Relaxed structures: Cd2HgZn3Te6

The Cd and Hg atoms of Cd2HgZn3Te6 were arranged in different patterns on the sites that they share. All patterns used one cell of 24 atoms with 6 of these sites, and the atoms and the lattice relaxed.

Cd2HgZn3Te6 (P3m1), P3m1 order with 20% unlike pairs, relaxed in PBEsol (VASP):
{"group": "P3m1", "cell": {"a": 4.432, "c": 21.96}, "sites": [["Cd", "1a", 0, 0, 0.9888], ["Cd", "1b", "1/3", "2/3", 0.165], ["Hg", "1a", 0, 0, 0.3405], ["Te", "1a", 0, 0, 0.2135], ["Te", "1a", 0, 0, 0.5465], ["Te", "1a", 0, 0, 0.8612], ["Te", "1b", "1/3", "2/3", 0.0377], ["Te", "1b", "1/3", "2/3", 0.3901], ["Te", "1b", "1/3", "2/3", 0.704], ["Zn", "1a", 0, 0, 0.6668], ["Zn", "1b", "1/3", "2/3", 0.5099], ["Zn", "1b", "1/3", "2/3", 0.8243]]}

Cd2HgZn3Te6 (P3m1), P3m1 order with 40% unlike pairs, relaxed in PBEsol (VASP):
{"group": "P3m1", "cell": {"a": 4.432, "c": 21.972}, "sites": [["Cd", "1b", "1/3", "2/3", 0.3411], ["Cd", "1b", "1/3", "2/3", 0.9888], ["Hg", "1c", "2/3", "1/3", 0.1644], ["Te", "1b", "1/3", "2/3", 0.214], ["Te", "1b", "1/3", "2/3", 0.5466], ["Te", "1b", "1/3", "2/3", 0.8612], ["Te", "1c", "2/3", "1/3", 0.0375], ["Te", "1c", "2/3", "1/3", 0.39], ["Te", "1c", "2/3", "1/3", 0.704], ["Zn", "1b", "1/3", "2/3", 0.6668], ["Zn", "1c", "2/3", "1/3", 0.5097], ["Zn", "1c", "2/3", "1/3", 0.8242]]}

Cd2HgZn3Te6 (P3m1), P3m1 order with 30% unlike pairs, relaxed in PBEsol (VASP):
{"group": "P3m1", "cell": {"a": 4.431, "c": 43.946}, "sites": [["Cd", "1a", 0, 0, 0.0826], ["Cd", "1c", "2/3", "1/3", 0.1705], ["Cd", "1c", "2/3", "1/3", 0.4944], ["Cd", "1c", "2/3", "1/3", 0.6706], ["Hg", "1a", 0, 0, 0.5822], ["Hg", "1c", "2/3", "1/3", 0.994], ["Te", "1a", 0, 0, 0.019], ["Te", "1a", 0, 0, 0.195], ["Te", "1a", 0, 0, 0.352], ["Te", "1a", 0, 0, 0.5187], ["Te", "1a", 0, 0, 0.695], ["Te", "1a", 0, 0, 0.852], ["Te", "1c", "2/3", "1/3", 0.107], ["Te", "1c", "2/3", "1/3", 0.2733], ["Te", "1c", "2/3", "1/3", 0.4306], ["Te", "1c", "2/3", "1/3", 0.607], ["Te", "1c", "2/3", "1/3", 0.7733], ["Te", "1c", "2/3", "1/3", 0.9304], ["Zn", "1a", 0, 0, 0.2548], ["Zn", "1a", 0, 0, 0.4121], ["Zn", "1a", 0, 0, 0.7549], ["Zn", "1a", 0, 0, 0.9122], ["Zn", "1c", "2/3", "1/3", 0.3334], ["Zn", "1c", "2/3", "1/3", 0.8334]]}

Cd2HgZn3Te6 (P3m1), P3m1 order with 10% unlike pairs, relaxed in PBEsol (VASP):
{"group": "P3m1", "cell": {"a": 4.431, "c": 43.958}, "sites": [["Cd", "1a", 0, 0, 0.0825], ["Cd", "1c", "2/3", "1/3", 0.1703], ["Cd", "1c", "2/3", "1/3", 0.6707], ["Cd", "1c", "2/3", "1/3", 0.9945], ["Hg", "1a", 0, 0, 0.5823], ["Hg", "1c", "2/3", "1/3", 0.4939], ["Te", "1a", 0, 0, 0.0189], ["Te", "1a", 0, 0, 0.1948], ["Te", "1a", 0, 0, 0.3518], ["Te", "1a", 0, 0, 0.5189], ["Te", "1a", 0, 0, 0.6952], ["Te", "1a", 0, 0, 0.8522], ["Te", "1c", "2/3", "1/3", 0.1068], ["Te", "1c", "2/3", "1/3", 0.2731], ["Te", "1c", "2/3", "1/3", 0.4303], ["Te", "1c", "2/3", "1/3", 0.6072], ["Te", "1c", "2/3", "1/3", 0.7735], ["Te", "1c", "2/3", "1/3", 0.9307], ["Zn", "1a", 0, 0, 0.2547], ["Zn", "1a", 0, 0, 0.412], ["Zn", "1a", 0, 0, 0.755], ["Zn", "1a", 0, 0, 0.9123], ["Zn", "1c", "2/3", "1/3", 0.3332], ["Zn", "1c", "2/3", "1/3", 0.8335]]}
